LiAuH2S2 (Pm)

This crystal was built from NaAgH2S2 (Pm; itself made from NaOH by substitution) by replacing Ag by Au, then replacing Na by Li.

We optimised the atoms and lattice with plane-wave r2SCAN in VASP, keeping the symmetry. We then ran G0W0@PBE (ABINIT) on the result. For comparison we relaxed it with PBEsol (Quantum ESPRESSO).

Computing times, on virtual CPUs of a shared Intel Xeon server
Method | k-points | One run
r2SCAN (VASP) | 7×6×5 | not given
r2SCAN (GPAW) | 7×6×5 | not given
PBEsol (Quantum ESPRESSO) | 7×6×5 | 1.9 min on 1 CPU
TPSS (Quantum ESPRESSO) | 7×6×5 | 4.2 min on 4 CPUs
PBE0 (PySCF) | 4×4×3 | not given
G0W0@PBE (ABINIT) | 3×3×2 | not given
One run is the wall time to compute the 6-atom cell from scratch, at fixed geometry with those k-points, plus any analysis of its bands, orbitals and charges, which differs between methods.

An atom moved by 1.0 Å as the cell relaxed, so its bonds may not be those that it was built with. The cell's proportions changed by 55% as it relaxed. A machine-learned potential finds that this structure, once disturbed, distorts and gains at least 125 meV per atom. The G0W0@PBE gap is rough, as its k-mesh is coarse. The formation energy's elemental references include the S8 molecule.

The crystal is monoclinic (Pm). Its primitive cell in POSCAR format:
LiAuH2S2
1.0
4.847 0 0.5809
0 4.2184 0
-0.8775 0 4.7033
H Li S Au
2 1 2 1
Direct
0.052 0 0.4488
0.2277 0.5 0.5384
0.6067 0 0.7974
0.3486 0.5 0.8021
0.7958 0 0.3278
0.9693 0.5 0.0856

Property | r2SCAN | G0W0@PBE | PBEsol
Band gap (eV) | 1.07 | 1.68 | 0.72
Formation energy (eV/atom) | −0.391 | n/a | −0.347
Volume per atom (Å³) | 16.39 | n/a | 15.43
Harmonic-mean electron mass (m_e) | 0.287 | n/a | 0.237

In r2SCAN the gap is direct; the valence edge is mainly S p and Au d. The hybrid PBE0 in the program PySCF disagrees on the band gap, giving 2.29 eV. The machine-learned potential SevenNet-l3i5+D3(BJ) has no result, as it relaxes the crystal to another structure.